Relaxed structures: AgAlS2

Shear strain was applied to AgAlS2 between [0001] and [11-20]. The strain is the decrease of the right angle between them, in hundredths of a radian. Only the atoms relaxed in the strained cells.

AgAlS2 (P3m1), relaxed in vdW-DF3-opt2 (Quantum ESPRESSO):
{"group": "P3m1", "cell": {"a": 3.519, "c": 6.84}, "sites": [["Ag", "1a", 0, 0, 0.9991], ["Al", "1b", "1/3", "2/3", 0.4632], ["S", "1a", 0, 0, 0.6461], ["S", "1c", "2/3", "1/3", 0.2565]]}

AgAlS2 (P3m1), relaxed in PBEsol+D3(BJ) (SIESTA):
{"group": "P3m1", "cell": {"a": 3.456, "c": 6.775}, "sites": [["Ag", "1a", 0, 0, 0.9999], ["Al", "1b", "1/3", "2/3", 0.4631], ["S", "1a", 0, 0, 0.6476], ["S", "1c", "2/3", "1/3", 0.2544]]}

AgAlS2 (P3m1), +1.12% shear strain between [0001] and [11-20], relaxed in HSE06 (VASP):
4
Lattice="0.0099 1.7585 -3.0458 0.0099 1.7585 3.0458 6.8536 0.0381 0" pbc="T T T"
S 1.796 1.774 -1.016
Ag 6.842 0.054 0.001
S 4.428 3.525 0
Al 3.183 1.77 1.015

AgAlS2 (P3m1), +1.12% shear strain between [0001] and [11-20], relaxed in PBEsol (Quantum ESPRESSO):
4
Lattice="0.0098 1.7478 -3.0272 0.0098 1.7478 3.0272 6.7573 0.0378 0" pbc="T T T"
S 1.73 1.761 -1.009
Ag 0.004 0.021 0
S 4.39 3.502 0
Al 3.139 1.758 1.009

AgAlS2 (P3m1), +1.12% shear strain between [0001] and [11-20], relaxed in r2SCAN (VASP):
4
Lattice="0.0099 1.7564 -3.0421 0.0099 1.7564 3.0421 6.8487 0.038 0" pbc="T T T"
S 1.788 1.772 -1.014
Ag 6.833 0.055 0.001
S 4.433 3.52 0
Al 3.183 1.768 1.014

AgAlS2 (P3m1), +1.12% shear strain between [0001] and [11-20], relaxed in PBEsol+D3(BJ) (SIESTA):
4
Lattice="0.0098 1.7278 -2.9927 0.0098 1.7278 2.9927 6.7746 0.0374 0" pbc="T T T"
S 1.733 1.739 -0.997
Ag 6.774 0.07 -0.001
S 4.407 3.456 0
Al 3.147 1.734 0.998

AgAlS2 (P3m1), +2.25% shear strain between [0001] and [11-20], relaxed in HSE06 (VASP):
4
Lattice="0.02 1.7585 -3.0458 0.02 1.7585 3.0458 6.8536 0.0764 0" pbc="T T T"
S 1.806 1.791 -1.017
Ag 6.841 0.108 0.004
S 4.448 3.534 -0.001
Al 3.193 1.782 1.014

AgAlS2 (P3m1), +2.25% shear strain between [0001] and [11-20], relaxed in PBEsol (Quantum ESPRESSO):
4
Lattice="0.0197 1.7478 -3.0272 0.0197 1.7478 3.0272 6.7573 0.076 0" pbc="T T T"
S 1.74 1.774 -1.01
Ag 0.004 0.043 0.001
S 4.41 3.509 0
Al 3.149 1.768 1.009

AgAlS2 (P3m1), +2.25% shear strain between [0001] and [11-20], relaxed in r2SCAN (VASP):
4
Lattice="0.0199 1.7564 -3.0421 0.0199 1.7564 3.0421 6.8487 0.0764 0" pbc="T T T"
S 1.798 1.786 -1.014
Ag 6.833 0.114 0
S 4.453 3.528 0
Al 3.193 1.778 1.014

AgAlS2 (P3m1), +2.25% shear strain between [0001] and [11-20], relaxed in vdW-DF3-opt2 (Quantum ESPRESSO):
4
Lattice="0.0199 1.7595 -3.0475 0.0199 1.7595 3.0475 6.8399 0.0765 0" pbc="T T T"
S 1.774 1.782 -1.016
Ag 6.833 0.131 0.001
S 4.46 3.529 0
Al 3.189 1.777 1.016

AgAlS2 (P3m1), +2.25% shear strain between [0001] and [11-20], relaxed in PBEsol+D3(BJ) (SIESTA):
4
Lattice="0.0197 1.7278 -2.9927 0.0197 1.7278 2.9927 6.7746 0.0751 0" pbc="T T T"
S 1.743 1.751 -0.998
Ag 6.773 0.139 0
S 4.428 3.458 0
Al 3.157 1.741 0.998

AgAlS2 (P3m1), +3.38% shear strain between [0001] and [11-20], relaxed in HSE06 (VASP):
4
Lattice="0.03 1.7585 -3.0458 0.03 1.7585 3.0458 6.8536 0.1148 0" pbc="T T T"
S 1.816 1.81 -1.021
Ag 6.841 0.158 0.011
S 4.468 3.543 -0.003
Al 3.203 1.795 1.013

AgAlS2 (P3m1), +3.38% shear strain between [0001] and [11-20], relaxed in PBEsol (Quantum ESPRESSO):
4
Lattice="0.0296 1.7478 -3.0272 0.0296 1.7478 3.0272 6.7573 0.1141 0" pbc="T T T"
S 1.75 1.788 -1.01
Ag 0.003 0.064 0.002
S 4.431 3.516 -0.001
Al 3.158 1.779 1.009

AgAlS2 (P3m1), +3.38% shear strain between [0001] and [11-20], relaxed in r2SCAN (VASP):
4
Lattice="0.03 1.7564 -3.0421 0.03 1.7564 3.0421 6.8487 0.1147 0" pbc="T T T"
S 1.808 1.803 -1.018
Ag 6.832 0.169 0.007
S 4.474 3.535 -0.002
Al 3.203 1.79 1.012

AgAlS2 (P3m1), +3.38% shear strain between [0001] and [11-20], relaxed in vdW-DF3-opt2 (Quantum ESPRESSO):
4
Lattice="0.0299 1.7595 -3.0475 0.0299 1.7595 3.0475 6.8399 0.1149 0" pbc="T T T"
S 1.785 1.802 -1.02
Ag 6.833 0.178 0.01
S 4.48 3.539 -0.003
Al 3.198 1.791 1.013

AgAlS2 (P3m1), +3.38% shear strain between [0001] and [11-20], relaxed in PBEsol+D3(BJ) (SIESTA):
4
Lattice="0.0296 1.7278 -2.9927 0.0296 1.7278 2.9927 6.7746 0.1128 0" pbc="T T T"
S 1.753 1.763 -0.997
Ag 6.771 0.208 0
S 4.449 3.459 0
Al 3.167 1.748 0.998
